Computed properties of Ga3B4As7 (R3m)

The starting structure is that of BAs (F-43m), with 3/7 of the B replaced by Ga in one ordered arrangement.

The geometry is from r2SCAN (our DFT code, 500 eV cutoff) under symmetry constraints. Single-point runs followed with the hybrid HSE06 (our DFT code). Values from PBEsol (our DFT code) follow a separate relaxation.

Computing times, on virtual CPUs of a shared AMD EPYC server
Method | k-points | One run
r2SCAN (our DFT code) | 8×8×8 | 3 min on 2 CPUs
PBEsol (our DFT code) | 8×8×8 | 3 min on 1 CPU
TASK (VASP) | 8×8×8 | not given
HSE06 (our DFT code) | 5×5×5 | 79 s on 6 CPUs
DSH (our DFT code) | 5×5×5 | 1.7 min on 6 CPUs
One run is the wall time to compute the 14-atom cell from scratch, at fixed geometry with those k-points, plus any analysis of its bands, orbitals and charges, which differs between methods. One run of DSH (our DFT code) leaves out the run for its permittivity.

For the thermal conductivity, force constants were fitted to randomly displaced supercells, with k-meshes of their own, for the phonons' Boltzmann equation with three-phonon, four-phonon and isotope scattering. The crystal is perfect, ordered and at its 0 K volume, and conduction and scattering by electrons are left out. With r2SCAN or PBEsol, half of about 90 measured crystals came within a fifth and nine in ten within a factor of 2, not counting the softest and most anharmonic, for which no value is given. A random alloy can conduct several times less than an ordered one, and tens of times less if its masses differ widely. A learned potential lacks long-range dipole forces, and is typically 10 to 25% from DFT.

Property | r2SCAN | HSE06 | PBEsol
Band gap (eV) | 0.53 | 0.96 | 0.15
Formation energy (eV/atom) | −0.047 | n/a | 0.049
Volume per atom (Å³) | 17.42 | n/a | 17.23
Mean lattice thermal conductivity at 300 K (W/(m K)) | 38.4 | n/a | 31.7

In r2SCAN the valence edge is mainly As p.

At 0 K, r2SCAN finds no imaginary vibration at the zone centre.

The crystal is trigonal (R3m). Its primitive cell in extended XYZ format, in Å:
14
Lattice="1.8233 3.1581 0 -1.8233 3.1581 0 0 -2.1054 21.1738" pbc="T T T"
B 0 4.211 18.881
B 0 0 16.156
B 0 0 6.587
B 0 2.105 3.862
Ga 0 2.105 13.064
Ga 0 4.211 9.653
Ga 0 4.211 0.774
As 0 4.211 20.949
As 0 0 18.227
As 0 2.105 15.502
As 0 4.211 12.06
As 0 0 8.655
As 0 2.105 5.933
As 0 4.211 3.208